Relaxed structures: GaAlSb2

The Al and Ga atoms of GaAlSb2 were arranged in different patterns on the sites that they share. All patterns used one cell of 16 atoms with 8 of these sites, and the atoms and the lattice relaxed.

GaAlSb2 (Ima2), relaxed in LDA (VASP):
{"group": "Ima2", "cell": {"a": 8.62, "b": 8.621, "c": 12.19}, "sites": [["Al", "4a", 0, 0, 0.0001], ["Al", "4b", 0.25, 0.7495, 0.75], ["Ga", "4a", 0, 0, 0.4999], ["Ga", "4b", 0.25, 0.2498, 0.75], ["Sb", "4b", 0.25, 0.001, 0.6244], ["Sb", "4b", 0.25, 0.0014, 0.1256], ["Sb", "8c", 0.0012, 0.2488, 0.375]]}

GaAlSb2 (F-43m), relaxed in LDA (VASP):
{"group": "F-43m", "cell": {"a": 12.191}, "sites": [["Al", "16e", 0.1249, 0.1249, 0.8751], ["Ga", "16e", 0.1251, 0.1251, 0.3749], ["Sb", "4a", 0, 0, 0], ["Sb", "4b", 0, 0, 0.5], ["Sb", "24g", 0.0012, 0.25, 0.25]]}
